Relaxed structures: Ba6NiAu

Films of Ba6NiAu were cut with (10-10) or (11-20) faces. Each has the bulk's composition, and bare surfaces. Indices refer to the conventional cell of the ordered crystal (P-31c). The in-plane lattice was held at the bulk's, and all atoms relaxed.

The (10-10) surface of Ba6NiAu (P-31c), 13.3 Å film, relaxed in r2SCAN:
32
Lattice="7.8946 0 0 0 15.1264 0 0 0 24.1004" pbc="T T F"
Ba 2.541 1.756 6.411
Au 0 3.782 6.441
Ba 5.354 5.807 6.411
Ba 2.594 9.27 6.446
Ba 5.3 13.419 6.446
Ni 3.923 7.575 8.495
Ni 3.971 15.115 8.495
Ba 6.413 1.922 8.597
Ba 1.481 5.641 8.597
Ba 6.392 9.452 8.698
Ba 1.502 13.238 8.698
Ba 2.701 1.809 10.8
Ba 5.194 5.754 10.8
Ba 2.584 9.372 10.755
Ba 5.31 13.317 10.755
Au 0 11.345 10.965
Au 3.947 3.782 13.135
Ba 6.532 1.809 13.345
Ba 1.363 5.754 13.345
Ba 6.648 9.372 13.3
Ba 1.246 13.317 13.3
Ba 2.445 1.889 15.402
Ba 5.45 5.675 15.402
Ba 2.466 9.486 15.503
Ba 5.428 13.204 15.503
Ni 7.871 0.011 15.606
Ni 0.024 7.552 15.606
Ba 6.542 1.707 17.654
Ba 1.353 5.856 17.654
Ba 6.488 9.319 17.689
Au 3.947 11.345 17.66
Ba 1.406 13.37 17.689

The (10-10) surface of Ba6NiAu (P-31c), 13.3 Å film, relaxed in PBEsol:
32
Lattice="7.6804 0 0 0 14.6956 0 0 0 24.1004" pbc="T T F"
Ba 2.528 1.73 6.554
Au 0 3.674 6.557
Ba 5.152 5.618 6.554
Ba 2.505 9.029 6.601
Ba 5.176 13.015 6.601
Ni 3.806 7.358 8.606
Ni 3.874 14.685 8.606
Ba 6.282 1.868 8.722
Ba 1.399 5.48 8.722
Ba 6.247 9.175 8.757
Ba 1.433 12.868 8.757
Ba 2.622 1.761 10.835
Ba 5.058 5.587 10.835
Ba 2.552 9.109 10.81
Ba 5.129 12.934 10.81
Au 0 11.022 10.979
Au 3.84 3.674 13.121
Ba 6.392 1.761 13.291
Ba 1.289 5.587 13.291
Ba 6.462 9.109 13.265
Ba 1.218 12.934 13.265
Ba 2.407 1.827 15.343
Ba 5.273 5.521 15.343
Ba 2.442 9.216 15.378
Ba 5.239 12.828 15.378
Ni 7.646 0.011 15.495
Ni 0.034 7.337 15.495
Ba 6.345 1.681 17.499
Ba 1.336 5.667 17.499
Ba 6.369 9.078 17.546
Au 3.84 11.022 17.543
Ba 1.312 12.966 17.546

The (11-20) surface of Ba6NiAu (P-31c), 7.7 Å film, relaxed in r2SCAN:
32
Lattice="15.1264 0 0 0 13.6738 0 0 0 19.5994" pbc="T T F"
Ba 1.717 5.651 6.291
Ba 9.28 8.023 6.291
Ba 2.515 0.884 6.933
Ba 8.813 3.797 6.865
Ba 1.25 9.877 6.865
Ba 10.078 12.789 6.933
Au 11.342 1.86 7.849
Ni 7.511 6.526 7.795
Ni 15.074 7.148 7.795
Au 3.779 11.814 7.849
Ba 13.229 4.508 8.354
Ba 5.666 9.166 8.354
Ba 5.226 4.801 8.925
Ba 12.789 8.873 8.925
Ba 6.153 0.122 9.265
Ba 13.716 13.552 9.265
Ba 8.973 6.715 10.335
Ba 1.41 6.959 10.335
Ba 9.9 2.036 10.674
Ba 2.337 11.638 10.674
Ba 1.897 2.329 11.246
Ba 9.46 11.344 11.246
Ni 7.615 0.311 11.804
Au 3.784 4.977 11.75
Au 11.347 8.697 11.75
Ni 0.052 13.363 11.804
Ba 6.313 3.04 12.735
Ba 12.611 5.952 12.666
Ba 5.048 7.721 12.666
Ba 13.876 10.634 12.735
Ba 13.409 1.186 13.308
Ba 5.846 12.488 13.308

The (11-20) surface of Ba6NiAu (P-31c), 7.7 Å film, relaxed in PBEsol:
32
Lattice="14.6956 0 0 0 13.3028 0 0 0 19.5994" pbc="T T F"
Ba 1.792 5.53 6.356
Ba 9.14 7.773 6.356
Ba 8.521 3.67 6.858
Ba 1.174 9.632 6.858
Ba 2.364 0.907 7.05
Ba 9.712 12.396 7.05
Au 11.028 1.798 7.825
Ni 7.3 6.314 7.813
Ni 14.647 6.989 7.813
Au 3.68 11.505 7.825
Ba 12.868 4.422 8.324
Ba 5.521 8.88 8.324
Ba 5.087 4.629 9.013
Ba 12.434 8.674 9.013
Ba 5.941 0.155 9.302
Ba 13.289 13.148 9.302
Ba 8.755 6.496 10.297
Ba 1.407 6.806 10.297
Ba 9.609 2.023 10.586
Ba 2.261 11.28 10.586
Ba 1.827 2.229 11.275
Ba 9.175 11.074 11.275
Ni 7.396 0.337 11.786
Au 3.668 4.853 11.775
Au 11.016 8.449 11.775
Ni 0.048 12.965 11.786
Ba 12.332 5.745 12.549
Ba 4.984 7.558 12.549
Ba 6.174 2.981 12.742
Ba 13.522 10.322 12.742
Ba 12.904 1.122 13.243
Ba 5.556 12.181 13.243
